Relaxed structures from a DFT study of O on N's site in AlN (P63mc)

They can include metastable forms and reference structures, such as a clean host or a free molecule. Learned potentials proposed many of the starting structures, and made any amorphous part.

A periodic cell (Al32N31O, charge +1), relaxed in r2SCAN:
64
Lattice="7.7677 2.6908 -4.9791 -1.5535 8.0724 -4.9791 7.7677 2.6908 4.9791" pbc="T T T"
N 4.68 9.879 -8.057
N 7.763 9.882 -8.058
Al 3.117 8.969 -7.467
Al 6.224 8.967 -7.46
N 4.671 6.284 -5.567
N 3.121 8.978 -5.567
N 6.225 8.973 -5.562
N 9.327 8.978 -5.567
N 10.88 11.668 -5.567
N 7.781 6.281 -5.543
Al 7.781 4.49 -5.052
Al 4.665 4.497 -4.98
Al 3.116 7.181 -4.981
Al 6.216 7.183 -4.98
Al 9.342 7.188 -4.982
Al 4.673 9.87 -4.976
Al 7.774 9.87 -4.973
Al 10.882 9.874 -4.978
Al 12.438 12.552 -4.981
N 1.56 4.493 -3.075
N 4.682 4.497 -3.078
O 7.775 4.489 -3.091
N 10.869 4.497 -3.078
N 3.111 7.184 -3.079
N 6.225 7.167 -3.078
N 9.33 7.167 -3.079
N 12.443 7.178 -3.074
N 4.667 9.874 -3.075
N 7.777 9.872 -3.073
N 10.887 9.87 -3.078
N 13.997 9.87 -3.074
Al 0.012 3.598 -2.48
Al 3.115 3.595 -2.489
Al 6.174 3.564 -2.473
Al 9.38 3.565 -2.471
Al 1.563 6.286 -2.488
Al 4.66 6.29 -2.481
Al 7.778 6.341 -2.472
Al 10.893 6.288 -2.481
Al 3.116 8.975 -2.488
Al 6.222 8.975 -2.489
Al 9.335 8.976 -2.488
Al 12.44 8.974 -2.488
N 1.565 0.903 -0.565
N 3.124 3.596 -0.589
N 6.241 3.601 -0.599
N 9.317 3.601 -0.598
N 4.67 6.285 -0.585
N 7.779 6.266 -0.599
N 10.887 6.284 -0.583
N 13.997 6.284 -0.565
N 6.225 8.968 -0.589
N 9.33 8.971 -0.588
Al 3.127 1.806 -0.002
Al 4.672 4.496 0.004
Al 7.778 4.49 0.033
Al 10.885 4.494 0.006
Al 6.22 7.177 0.004
Al 9.334 7.18 0.003
Al 7.776 9.861 -0.003
N 7.78 4.489 1.927
N 10.885 4.491 1.906
Al 6.222 3.59 2.499
Al 9.34 3.589 2.499

A periodic cell (Al32N31O, charge -1), relaxed in r2SCAN:
64
Lattice="7.7677 2.6908 -4.9791 -1.5535 8.0724 -4.9791 7.7677 2.6908 4.9791" pbc="T T T"
N 7.761 9.9 -8.064
N 4.651 9.893 -8.028
Al 6.203 9.007 -7.457
Al 3.105 8.987 -7.444
N 7.747 6.343 -5.672
N 6.2 8.979 -5.555
N 9.323 8.97 -5.56
N 4.662 6.279 -5.544
N 3.093 8.949 -5.543
N 10.901 11.664 -5.532
Al 7.854 4.533 -5.214
Al 3.107 7.168 -4.951
Al 6.219 7.178 -4.989
Al 7.768 9.865 -4.982
Al 10.874 9.871 -4.957
Al 4.688 4.48 -4.949
Al 9.285 7.164 -4.94
Al 4.629 9.82 -4.907
Al 12.448 12.582 -4.948
O 8.424 4.845 -3.588
N 1.564 4.505 -3.086
N 4.652 4.464 -3.051
N 6.238 7.141 -3.086
N 3.125 7.164 -3.05
N 7.771 9.847 -3.094
N 10.874 9.884 -3.059
N 13.958 9.897 -3.084
N 10.931 4.468 -3.031
N 9.322 7.211 -3.035
N 12.41 7.195 -3.023
N 4.684 9.827 -3.021
Al 3.096 3.587 -2.467
Al 9.258 3.64 -2.49
Al 4.685 6.247 -2.47
Al 7.764 6.157 -2.483
Al 1.552 6.292 -2.48
Al 10.866 6.276 -2.465
Al 6.242 8.937 -2.475
Al 9.326 8.977 -2.47
Al 12.422 8.986 -2.463
Al 3.128 8.953 -2.444
Al 6.225 3.612 -2.289
N 1.603 0.849 -0.694
N 3.064 3.579 -0.561
N 9.349 3.588 -0.566
N 4.656 6.266 -0.566
N 7.778 6.306 -0.555
N 10.895 6.282 -0.568
N 14.022 6.299 -0.588
N 6.221 8.968 -0.578
N 9.331 8.972 -0.572
N 6.088 3.517 -0.389
Al 7.714 4.459 -0.114
Al 3.083 1.782 0.04
Al 10.893 4.491 0.007
Al 6.209 7.179 0.007
Al 9.337 7.182 0.001
Al 7.776 9.869 -0.01
Al 4.595 4.48 0.07
N 7.767 4.491 1.869
N 10.885 4.497 1.898
Al 9.335 3.576 2.414
Al 7.761 6.307 2.413
Al 6.216 3.581 2.457

A periodic cell (Al32N31O, charge -3), relaxed in r2SCAN:
64
Lattice="7.7677 2.6908 -4.9791 -1.5535 8.0724 -4.9791 7.7677 2.6908 4.9791" pbc="T T T"
N 7.793 9.846 -8.028
N 4.686 9.954 -8.027
Al 3.117 9.011 -7.444
Al 6.222 8.991 -7.441
N 7.819 6.297 -5.676
N 4.674 6.279 -5.534
N 6.223 8.925 -5.546
N 9.351 8.942 -5.534
N 3.101 8.951 -5.548
N 10.916 11.642 -5.527
Al 7.867 4.452 -4.961
Al 0.014 7.203 -4.953
Al 3.122 7.165 -4.956
Al 4.66 9.819 -4.953
Al 7.777 9.848 -4.996
Al 12.463 12.592 -4.962
Al 6.271 7.067 -4.885
Al 9.298 7.125 -4.941
Al 10.881 9.86 -4.935
Al 4.854 4.505 -4.845
O 6.637 5.049 -3.833
N 1.553 4.491 -3.073
N 3.107 7.176 -3.051
N 12.403 7.201 -3.066
N 4.676 9.841 -3.073
N 7.775 9.842 -3.105
N 13.949 9.888 -3.069
N 10.954 4.484 -3.028
N 9.273 7.12 -3.034
N 6.181 7.264 -2.98
N 10.867 9.876 -3.039
N 4.521 4.472 -2.947
Al 9.224 3.685 -2.575
Al 7.651 6.061 -2.469
Al 1.565 6.266 -2.458
Al 9.299 8.94 -2.466
Al 3.048 3.561 -2.435
Al 6.273 3.783 -2.425
Al 4.666 6.273 -2.442
Al 10.879 6.272 -2.445
Al 3.143 8.961 -2.448
Al 6.225 9.003 -2.447
Al 12.427 8.972 -2.445
N 1.635 0.837 -0.745
N 14.021 6.206 -0.717
N 9.386 3.559 -0.577
N 10.943 6.302 -0.55
N 6.235 8.989 -0.551
N 9.34 8.973 -0.57
N 6.126 3.517 -0.475
N 3.078 3.556 -0.542
N 4.662 6.278 -0.54
N 7.791 6.366 -0.508
Al 7.747 4.487 -0.212
Al 3.068 1.769 0.049
Al 4.625 4.464 0.025
Al 10.904 4.497 -0.01
Al 6.225 7.198 0.018
Al 9.366 7.184 0.019
N 7.772 4.484 1.794
N 10.891 4.491 1.882
Al 6.225 3.584 2.411
Al 9.325 3.58 2.384
Al 7.762 6.271 2.422

A periodic cell (Al32N31O, charge -3, atomic moments summing to 0.7 μB), relaxed in r2SCAN:
64
Lattice="7.7677 2.6908 -4.9791 -1.5535 8.0724 -4.9791 7.7677 2.6908 4.9791" pbc="T T T"
N 4.622 9.853 -8.051
N 7.828 9.828 -8.027
Al 6.225 9.024 -7.451
Al 3.095 8.979 -7.443
N 7.801 6.295 -5.647
N 9.354 8.944 -5.551
N 10.913 11.644 -5.551
N 4.673 6.271 -5.536
N 6.222 8.94 -5.547
N 3.104 8.956 -5.547
Al 9.31 7.143 -4.958
Al 3.121 7.166 -4.955
Al 7.785 9.838 -4.977
Al 4.666 9.856 -4.972
Al 10.884 9.86 -4.954
Al 12.451 12.582 -4.959
Al 4.747 4.482 -4.885
Al 7.814 4.457 -4.935
Al 6.259 7.104 -4.888
Al 0 7.215 -4.929
O 6.743 5.071 -3.647
N 1.552 4.474 -3.081
N 3.134 7.16 -3.06
N 9.313 7.214 -3.072
N 12.394 7.187 -3.072
N 4.668 9.872 -3.082
N 7.773 9.862 -3.08
N 10.867 9.87 -3.05
N 13.953 9.889 -3.071
N 4.553 4.438 -2.988
N 10.937 4.452 -3.048
N 6.202 7.288 -2.99
Al 6.356 3.636 -2.506
Al 9.149 3.686 -2.485
Al 7.795 6.129 -2.508
Al 10.833 6.242 -2.472
Al 1.582 6.261 -2.471
Al 4.702 6.253 -2.479
Al 3.135 8.953 -2.471
Al 9.306 8.974 -2.465
Al 12.426 8.969 -2.458
Al 3.065 3.555 -2.449
Al 6.221 9.019 -2.449
N 1.602 0.869 -0.695
N 13.984 6.239 -0.668
N 3.088 3.562 -0.555
N 4.665 6.275 -0.565
N 10.904 6.287 -0.568
N 6.227 8.998 -0.556
N 9.33 8.977 -0.569
N 9.406 3.539 -0.503
N 6.165 3.569 -0.547
N 7.758 6.33 -0.547
Al 7.794 4.47 -0.154
Al 3.073 1.773 0.05
Al 4.639 4.472 0.007
Al 10.908 4.484 0.002
Al 6.214 7.2 0.007
Al 9.333 7.175 0.007
N 7.756 4.491 1.826
N 10.88 4.481 1.899
Al 6.205 3.598 2.446
Al 9.312 3.592 2.414
Al 7.753 6.28 2.446

A periodic cell (Al32N31O, charge -2, atomic moments summing to 0.3 μB), relaxed in r2SCAN:
64
Lattice="7.7677 2.6908 -4.9791 -1.5535 8.0724 -4.9791 7.7677 2.6908 4.9791" pbc="T T T"
N 4.616 9.89 -8.054
N 7.823 9.86 -8.093
Al 6.208 9.091 -7.463
Al 3.104 8.988 -7.443
N 7.744 6.352 -5.691
N 4.67 6.282 -5.555
N 6.204 8.995 -5.56
N 9.33 8.963 -5.555
N 3.095 8.95 -5.536
N 10.904 11.662 -5.543
Al 7.856 4.539 -5.232
Al 4.69 4.48 -4.951
Al 6.223 7.197 -5.005
Al 7.774 9.871 -4.984
Al 10.878 9.873 -4.96
Al 12.445 12.586 -4.954
Al 3.124 7.168 -4.94
Al 9.278 7.152 -4.926
Al 4.636 9.835 -4.917
O 8.441 4.872 -3.624
N 4.652 4.435 -3.07
N 1.585 4.498 -3.081
N 6.236 7.204 -3.118
N 7.776 9.854 -3.095
N 10.867 9.883 -3.061
N 13.953 9.933 -3.076
N 10.908 4.446 -3.022
N 3.168 7.147 -3.042
N 9.303 7.202 -3.025
N 12.396 7.2 -3.026
N 4.671 9.845 -3.026
Al 3.112 3.58 -2.465
Al 9.15 3.597 -2.473
Al 7.688 6.115 -2.469
Al 4.765 6.21 -2.466
Al 1.588 6.28 -2.479
Al 10.847 6.26 -2.473
Al 3.121 8.943 -2.453
Al 6.236 8.961 -2.486
Al 9.324 8.968 -2.474
Al 12.424 8.998 -2.472
Al 6.331 3.66 -2.296
N 1.604 0.846 -0.707
N 3.065 3.575 -0.555
N 4.662 6.274 -0.556
N 10.902 6.282 -0.578
N 14.022 6.304 -0.602
N 6.225 8.98 -0.588
N 9.354 8.976 -0.58
N 9.376 3.593 -0.527
N 7.793 6.333 -0.52
N 6.096 3.53 -0.384
Al 7.725 4.469 -0.131
Al 10.906 4.495 0.009
Al 6.216 7.194 0.016
Al 9.355 7.188 0.005
Al 7.794 9.864 -0.02
Al 3.072 1.776 0.057
Al 4.602 4.484 0.063
N 7.763 4.503 1.87
N 10.887 4.494 1.902
Al 6.208 3.594 2.445
Al 9.333 3.583 2.401
Al 7.759 6.329 2.396

A periodic cell (Al32N31O, atomic moments summing to 0.4 μB), relaxed in r2SCAN:
64
Lattice="7.7677 2.6908 -4.9791 -1.5535 8.0724 -4.9791 7.7677 2.6908 4.9791" pbc="T T T"
N 7.798 9.856 -8.061
N 4.685 9.959 -8.032
Al 3.133 8.996 -7.466
Al 6.217 9 -7.467
N 4.672 6.283 -5.571
N 7.77 6.275 -5.57
N 3.126 8.966 -5.565
N 6.225 8.984 -5.577
N 9.325 8.97 -5.551
N 10.886 11.673 -5.552
Al 7.806 4.473 -5.096
Al 3.127 7.176 -4.963
Al 6.217 7.193 -4.991
Al 9.313 7.171 -4.958
Al 4.67 9.857 -4.962
Al 7.769 9.872 -4.977
Al 10.879 9.875 -4.967
Al 12.438 12.582 -4.957
O 7.939 4.389 -3.234
N 1.56 4.49 -3.061
N 4.616 4.47 -3.113
N 10.908 4.481 -3.082
N 9.262 7.124 -3.054
N 3.146 7.164 -3.057
N 6.212 7.242 -3.114
N 12.413 7.185 -3.065
N 4.667 9.878 -3.062
N 7.78 9.876 -3.082
N 10.872 9.879 -3.069
N 13.976 9.891 -3.066
Al 9.415 3.544 -2.495
Al 0.001 3.606 -2.5
Al 3.102 3.585 -2.483
Al 4.741 6.245 -2.472
Al 1.591 6.272 -2.474
Al 10.859 6.278 -2.487
Al 3.141 8.958 -2.474
Al 6.223 8.996 -2.484
Al 9.32 8.951 -2.487
Al 12.426 8.982 -2.485
Al 6.212 3.73 -2.43
Al 7.649 6.231 -2.429
N 1.592 0.886 -0.607
N 3.107 3.591 -0.577
N 9.313 3.604 -0.612
N 4.662 6.29 -0.564
N 10.879 6.279 -0.597
N 13.996 6.293 -0.591
N 6.221 8.985 -0.579
N 9.345 8.972 -0.586
N 6.207 3.569 -0.531
N 7.791 6.312 -0.531
Al 3.136 1.796 -0.005
Al 4.659 4.495 0.016
Al 7.751 4.507 0.002
Al 10.881 4.498 0.001
Al 6.215 7.189 0.016
Al 9.345 7.189 0.018
Al 12.426 7.181 -0.011
Al 7.791 9.857 -0.005
N 7.775 4.492 1.913
N 10.884 4.487 1.897
Al 6.208 3.597 2.48
Al 9.343 3.588 2.476

A periodic cell (Al78N77O, charge +1), relaxed in r2SCAN:
156
Lattice="10.8748 2.6908 4.9791 6.2141 5.3816 -9.9581 -1.5535 8.0724 9.9581" pbc="T T T"
Al 7.821 6.248 -7.446
N 4.675 6.287 -5.578
N 7.754 6.287 -5.578
N 10.87 6.28 -5.56
Al 4.665 4.481 -4.965
Al 7.766 4.48 -4.965
Al 9.325 7.179 -4.964
Al 12.427 7.174 -4.968
Al 6.215 7.175 -4.945
N 4.662 4.489 -3.071
N 7.769 4.488 -3.07
N 6.215 7.176 -3.063
N 9.32 7.174 -3.07
N 12.431 7.176 -3.068
N 15.548 7.185 -3.074
N 7.766 9.864 -3.071
N 10.878 9.865 -3.069
N 13.997 9.871 -3.074
Al 3.109 3.59 -2.482
Al 6.216 3.589 -2.478
Al 4.66 6.279 -2.471
Al 7.771 6.277 -2.469
Al 10.875 6.276 -2.474
Al 13.979 6.274 -2.478
Al 15.483 8.939 -2.467
Al 6.215 8.971 -2.471
Al 9.322 8.968 -2.477
Al 12.424 8.968 -2.478
N 1.551 0.898 -0.563
N 3.11 3.59 -0.58
N 6.215 3.589 -0.579
N 4.662 6.279 -0.577
N 7.769 6.28 -0.573
N 10.877 6.28 -0.572
N 13.987 6.282 -0.579
N 6.214 8.967 -0.577
N 9.322 8.97 -0.578
N 12.434 8.972 -0.581
N 4.66 11.656 -0.58
N 7.766 11.659 -0.579
N 10.873 11.662 -0.579
N 13.981 11.661 -0.581
Al 3.117 1.8 0
Al 1.564 4.491 0.001
Al 4.665 4.488 0.012
Al 7.767 4.485 0.014
Al 10.876 4.484 0.014
Al 3.109 7.176 0.012
Al 6.215 7.175 0.017
Al 9.322 7.178 0.014
Al 12.431 7.177 0.011
Al 4.66 9.86 0.011
Al 7.767 9.864 0.012
Al 10.875 9.868 0.011
Al 13.98 9.871 0.013
Al 6.214 12.545 0
Al 9.321 12.556 0.01
Al 12.424 12.559 0.012
O 0 1.793 1.892
N 3.092 1.799 1.904
N 1.551 4.468 1.905
N 4.66 4.483 1.912
N 7.768 4.482 1.917
N 10.874 4.485 1.926
N 3.106 7.172 1.912
N 6.215 7.175 1.915
N 9.323 7.177 1.917
N 12.428 7.177 1.914
N 4.66 9.866 1.911
N 7.766 9.87 1.911
N 10.876 9.868 1.91
N 13.986 9.866 1.907
N 6.202 12.567 1.904
N 9.317 12.559 1.91
N 12.428 12.557 1.91
N 15.539 12.555 1.907
Al 3.117 3.593 2.505
Al 6.213 3.586 2.5
Al 9.317 3.584 2.494
Al 1.556 6.282 2.5
Al 4.662 6.279 2.501
Al 7.767 6.28 2.497
Al 10.875 6.285 2.495
Al 3.107 8.967 2.502
Al 6.215 8.968 2.501
Al 9.322 8.973 2.5
Al 12.429 8.973 2.499
Al 4.661 11.648 2.505
Al 7.771 11.657 2.5
Al 10.874 11.661 2.501
Al 13.982 11.66 2.501
Al 9.325 14.349 2.5
Al 12.426 14.349 2.499
N 0 3.571 4.38
N 3.108 3.587 4.399
N 6.216 3.587 4.402
N 9.325 3.588 4.416
N 1.553 6.271 4.398
N 4.661 6.277 4.399
N 7.767 6.279 4.4
N 10.876 6.276 4.417
N 3.107 8.967 4.401
N 6.215 8.97 4.4
N 9.321 8.971 4.401
N 12.428 8.97 4.401
N 4.661 11.66 4.399
N 7.764 11.665 4.398
N 10.873 11.661 4.401
N 13.982 11.658 4.399
N 12.428 14.35 4.401
Al 10.874 4.485 4.9
Al 1.559 4.483 4.993
Al 4.663 4.487 4.991
Al 7.759 4.49 4.98
Al 3.108 7.173 4.99
Al 6.211 7.178 4.989
Al 9.311 7.182 4.98
Al 1.557 9.865 4.991
Al 4.661 9.862 4.992
Al 7.765 9.868 4.989
Al 10.875 9.869 4.99
Al 9.321 12.557 4.992
Al 12.428 12.554 4.989
Al 13.982 15.235 4.98
N 0.001 7.177 6.893
N 3.107 7.175 6.891
N 6.215 7.175 6.889
N 9.324 7.161 6.884
N 1.554 9.867 6.894
N 4.661 9.868 6.891
N 7.769 9.865 6.89
N 10.876 9.863 6.891
N 9.323 12.556 6.891
N 12.431 12.558 6.89
Al 1.555 6.277 7.478
Al 4.66 6.278 7.48
Al 7.758 6.285 7.483
Al 10.875 6.339 7.49
Al 0.005 8.968 7.473
Al 3.11 8.969 7.478
Al 6.214 8.971 7.479
Al 9.32 8.975 7.479
Al 7.77 11.661 7.483
Al 10.876 11.661 7.483
N 3.105 8.969 9.379
N 6.213 8.97 9.379
N 9.322 8.964 9.378
N 7.769 11.66 9.385
N 10.876 11.658 9.386
Al 9.316 7.174 9.97
Al 4.661 9.868 9.968
Al 7.766 9.865 9.969
Al 10.876 9.863 9.969
N 4.657 9.866 11.869
N 7.768 9.865 11.872
Al 9.322 8.967 12.455

A periodic cell (Al78N77O, charge -1), relaxed in r2SCAN:
156
Lattice="10.8748 2.6908 4.9791 6.2141 5.3816 -9.9581 -1.5535 8.0724 9.9581" pbc="T T T"
Al 7.696 6.326 -7.478
N 7.789 6.274 -5.558
N 10.893 6.274 -5.553
N 4.525 6.199 -5.383
Al 6.155 7.142 -5.1
Al 7.759 4.489 -4.979
Al 9.326 7.174 -4.984
Al 12.438 7.178 -4.97
Al 4.624 4.428 -4.919
N 7.762 4.471 -3.078
N 6.198 7.165 -3.122
N 9.319 7.172 -3.079
N 12.418 7.169 -3.071
N 15.515 7.187 -3.061
N 13.971 9.841 -3.063
N 7.767 9.861 -3.082
N 10.87 9.863 -3.082
N 4.652 4.441 -3.029
Al 3.087 3.568 -2.468
Al 6.216 3.568 -2.476
Al 4.648 6.269 -2.524
Al 7.746 6.279 -2.522
Al 10.865 6.272 -2.492
Al 13.977 6.279 -2.486
Al 6.207 8.95 -2.52
Al 9.316 8.966 -2.499
Al 12.42 8.963 -2.483
Al 15.55 8.987 -2.304
N 1.604 0.849 -0.697
N 3.083 3.573 -0.571
N 6.21 3.579 -0.58
N 13.961 6.248 -0.592
N 4.651 6.272 -0.605
N 7.749 6.273 -0.612
N 10.863 6.272 -0.59
N 6.201 8.962 -0.606
N 9.302 8.968 -0.6
N 12.387 8.967 -0.585
N 13.973 11.645 -0.577
N 4.655 11.662 -0.593
N 7.768 11.651 -0.597
N 10.87 11.658 -0.587
Al 3.087 1.78 0.033
Al 4.646 4.479 -0.005
Al 7.76 4.484 -0.008
Al 10.867 4.476 -0.015
Al 3.102 7.169 -0.003
Al 6.199 7.169 -0.012
Al 9.299 7.173 -0.028
Al 12.425 7.173 -0.011
Al 4.658 9.871 0.001
Al 7.75 9.861 -0.01
Al 10.848 9.862 0.001
Al 6.215 12.558 -0.024
Al 9.316 12.557 0.001
Al 12.425 12.554 0.003
Al 13.915 9.86 0.063
O 0.65 2.157 1.394
N 3.155 1.775 1.932
N 1.558 4.521 1.935
N 4.667 4.485 1.898
N 7.769 4.484 1.893
N 10.878 4.484 1.887
N 3.11 7.189 1.898
N 6.207 7.18 1.893
N 9.294 7.188 1.864
N 12.433 7.178 1.88
N 4.659 9.888 1.902
N 7.752 9.88 1.892
N 10.86 9.862 1.902
N 6.197 12.588 1.877
N 9.321 12.551 1.901
N 12.419 12.56 1.906
N 15.522 12.552 1.903
N 13.941 9.876 1.951
Al 10.861 6.307 2.423
Al 3.104 3.583 2.485
Al 6.216 3.585 2.49
Al 9.321 3.586 2.476
Al 1.557 6.286 2.496
Al 4.655 6.278 2.483
Al 7.759 6.279 2.48
Al 3.109 8.979 2.484
Al 6.205 8.976 2.484
Al 9.301 8.975 2.481
Al 12.407 8.958 2.514
Al 4.647 11.697 2.498
Al 7.749 11.682 2.481
Al 10.869 11.655 2.493
Al 13.97 11.666 2.507
Al 9.337 14.345 2.506
Al 12.438 14.353 2.498
N 10.855 6.34 4.284
N 0.007 3.608 4.407
N 3.119 3.588 4.392
N 6.233 3.588 4.392
N 9.36 3.608 4.386
N 1.565 6.285 4.394
N 4.666 6.277 4.386
N 7.765 6.269 4.38
N 3.112 8.965 4.384
N 6.212 8.962 4.386
N 9.31 8.975 4.381
N 12.418 8.961 4.407
N 4.649 11.658 4.403
N 7.758 11.66 4.384
N 10.873 11.661 4.393
N 13.977 11.664 4.403
N 12.443 14.362 4.398
Al 10.963 4.532 4.751
Al 1.559 4.483 4.972
Al 4.67 4.481 4.976
Al 7.793 4.479 5.004
Al 3.114 7.174 4.979
Al 6.22 7.167 4.982
Al 9.318 7.174 4.955
Al 12.402 7.157 5.017
Al 1.549 9.847 4.963
Al 4.663 9.861 4.98
Al 7.761 9.866 4.974
Al 10.868 9.863 4.98
Al 9.314 12.554 4.979
Al 12.427 12.564 4.984
Al 13.995 15.272 5.007
N -0.003 7.147 6.846
N 9.336 7.142 6.852
N 3.111 7.171 6.881
N 6.227 7.16 6.883
N 4.664 9.849 6.881
N 1.564 9.86 6.854
N 7.772 9.851 6.874
N 10.869 9.865 6.878
N 9.313 12.549 6.879
N 12.419 12.554 6.88
Al 0.023 8.941 7.401
Al 7.791 6.245 7.476
Al 10.869 6.168 7.465
Al 1.554 6.268 7.46
Al 4.666 6.271 7.469
Al 9.329 8.937 7.455
Al 3.105 8.964 7.476
Al 6.219 8.955 7.466
Al 7.762 11.647 7.464
Al 10.867 11.654 7.465
N 3.106 8.969 9.374
N 6.21 8.963 9.366
N 9.309 8.952 9.354
N 10.864 11.643 9.365
N 7.759 11.652 9.363
Al 10.869 9.84 9.935
Al 7.765 9.857 9.949
Al 9.32 7.16 9.96
Al 4.658 9.861 9.967
N 4.676 9.862 11.865
N 7.773 9.866 11.851
Al 9.321 8.962 12.445

A periodic cell (Al32N31O, charge -1), relaxed in r2SCAN:
64
Lattice="7.7677 2.6908 -4.9791 -1.5535 8.0724 -4.9791 7.7677 2.6908 4.9791" pbc="T T T"
N 4.668 9.873 -8.071
N 7.774 9.881 -8.049
Al 3.116 8.986 -7.474
Al 6.212 8.976 -7.47
N 4.652 6.283 -5.582
N 7.759 6.273 -5.642
N 9.332 8.942 -5.565
N 3.095 8.966 -5.582
N 6.223 8.958 -5.575
N 10.894 11.656 -5.583
Al 7.645 4.42 -5.044
Al 6.229 7.147 -4.994
Al 9.298 7.14 -5
Al -0.017 7.216 -4.99
Al 3.108 7.187 -4.985
Al 7.785 9.826 -4.952
Al 4.654 9.87 -5.028
Al 10.873 9.867 -4.987
Al 12.43 12.602 -5.002
N 1.571 4.495 -3.071
N 4.665 4.496 -3.097
N 10.867 4.484 -3.091
N 3.107 7.181 -3.084
N 6.226 7.17 -3.077
N 9.308 7.17 -3.085
N 12.394 7.197 -3.136
N 4.662 9.84 -3.139
N 7.767 9.845 -3.068
N 10.866 9.877 -3.087
N 13.959 9.883 -3.076
Al 6.334 3.661 -2.62
Al 3.124 3.594 -2.492
Al 1.562 6.274 -2.481
Al 4.663 6.279 -2.504
Al 10.875 6.284 -2.502
Al 3.12 8.978 -2.503
Al 6.205 8.978 -2.498
Al 9.323 8.975 -2.483
Al 12.419 8.972 -2.504
Al 9.39 3.563 -2.393
Al 7.775 6.35 -2.394
O 7.912 4.569 -2.138
N 13.873 6.235 -0.79
N 1.545 0.905 -0.661
N 3.093 3.581 -0.601
N 6.171 3.569 -0.614
N 4.661 6.292 -0.609
N 10.859 6.284 -0.6
N 6.203 9.001 -0.601
N 9.323 8.996 -0.585
N 9.433 3.516 -0.494
N 7.758 6.413 -0.497
Al 7.79 4.502 -0.167
Al 3.078 1.788 -0.029
Al 4.652 4.483 -0.047
Al 10.915 4.489 0.018
Al 6.187 7.223 0.019
Al 9.334 7.214 0.025
Al 12.443 7.172 -0.03
N 7.766 4.488 1.797
N 10.893 4.502 1.901
Al 6.199 3.587 2.346
Al 9.309 3.6 2.425
Al 7.764 6.266 2.424

A periodic cell (Al32N31O, charge -1), relaxed in r2SCAN:
64
Lattice="7.7677 2.6908 -4.9791 -1.5535 8.0724 -4.9791 7.7677 2.6908 4.9791" pbc="T T T"
N 4.681 9.922 -8.035
N 7.758 9.916 -8.034
Al 3.13 8.993 -7.444
Al 6.215 9.002 -7.44
N 7.764 6.309 -5.656
N 4.664 6.278 -5.541
N 3.105 8.957 -5.547
N 6.216 8.963 -5.539
N 9.331 8.951 -5.542
N 10.895 11.662 -5.543
Al 7.768 4.478 -5.315
Al 4.681 4.479 -4.969
Al 0.003 7.197 -4.969
Al 3.113 7.177 -4.953
Al 6.234 7.159 -4.965
Al 9.299 7.153 -4.969
Al 10.869 9.87 -4.954
Al 12.435 12.59 -4.969
Al 4.649 9.839 -4.941
Al 7.783 9.836 -4.939
O 7.759 4.449 -3.556
N 4.715 4.482 -3.06
N 10.834 4.473 -3.06
N 6.251 7.128 -3.055
N 9.284 7.132 -3.056
N 3.115 7.174 -3.051
N 12.385 7.189 -3.056
N 4.657 9.819 -3.057
N 7.767 9.825 -3.056
N 10.863 9.874 -3.053
N 1.594 4.517 -3.05
N 13.948 9.9 -3.049
Al 3.143 3.602 -2.466
Al 1.547 6.306 -2.461
Al 4.682 6.27 -2.466
Al 10.846 6.265 -2.462
Al 6.222 8.932 -2.466
Al 9.313 8.939 -2.464
Al 3.085 8.965 -2.463
Al 12.418 8.976 -2.46
Al 6.34 3.669 -2.404
Al 9.198 3.671 -2.401
Al 7.771 6.125 -2.38
N 1.591 0.879 -0.681
N 13.945 6.265 -0.685
N 3.09 3.583 -0.571
N 4.658 6.283 -0.564
N 10.878 6.283 -0.56
N 6.209 8.995 -0.57
N 9.334 8.985 -0.567
N 6.133 3.541 -0.469
N 9.409 3.536 -0.463
N 7.767 6.394 -0.446
Al 7.772 4.496 -0.175
Al 3.094 1.784 0.006
Al 4.625 4.486 0.036
Al 10.907 4.489 0.038
Al 6.194 7.216 0.043
Al 9.342 7.21 0.045
N 7.767 4.486 1.871
N 10.911 4.508 1.922
Al 6.194 3.572 2.4
Al 9.345 3.576 2.402
Al 7.772 6.305 2.401

A periodic cell (Al32N31O, charge +1), relaxed in HSE06:
64
Lattice="7.7677 2.6908 -4.9791 -1.5535 8.0724 -4.9791 7.7677 2.6908 4.9791" pbc="T T T"
N 4.68 9.879 -8.057
N 7.763 9.882 -8.058
Al 3.117 8.969 -7.467
Al 6.224 8.967 -7.46
N 4.671 6.284 -5.567
N 3.121 8.978 -5.567
N 6.225 8.973 -5.562
N 9.327 8.978 -5.567
N 10.88 11.668 -5.567
N 7.781 6.281 -5.543
Al 7.781 4.49 -5.052
Al 4.665 4.497 -4.98
Al 3.116 7.181 -4.981
Al 6.216 7.183 -4.98
Al 9.342 7.188 -4.982
Al 4.673 9.87 -4.976
Al 7.774 9.87 -4.973
Al 10.882 9.874 -4.978
Al 12.438 12.552 -4.981
N 1.56 4.493 -3.075
N 4.682 4.497 -3.078
O 7.775 4.489 -3.091
N 10.869 4.497 -3.078
N 3.111 7.184 -3.079
N 6.225 7.167 -3.078
N 9.33 7.167 -3.079
N 12.443 7.178 -3.074
N 4.667 9.874 -3.075
N 7.777 9.872 -3.073
N 10.887 9.87 -3.078
N 13.997 9.87 -3.074
Al 0.012 3.598 -2.48
Al 3.115 3.595 -2.489
Al 6.174 3.564 -2.473
Al 9.38 3.565 -2.471
Al 1.563 6.286 -2.488
Al 4.66 6.29 -2.481
Al 7.778 6.341 -2.472
Al 10.893 6.288 -2.481
Al 3.116 8.975 -2.488
Al 6.222 8.975 -2.489
Al 9.335 8.976 -2.488
Al 12.44 8.974 -2.488
N 1.565 0.903 -0.565
N 3.124 3.596 -0.589
N 6.241 3.601 -0.599
N 9.317 3.601 -0.598
N 4.67 6.285 -0.585
N 7.779 6.266 -0.599
N 10.887 6.284 -0.583
N 13.997 6.284 -0.565
N 6.225 8.968 -0.589
N 9.33 8.971 -0.588
Al 3.127 1.806 -0.002
Al 4.672 4.496 0.004
Al 7.778 4.49 0.033
Al 10.885 4.494 0.006
Al 6.22 7.177 0.004
Al 9.334 7.18 0.003
Al 7.776 9.861 -0.003
N 7.78 4.489 1.927
N 10.885 4.491 1.906
Al 6.222 3.59 2.499
Al 9.34 3.589 2.499
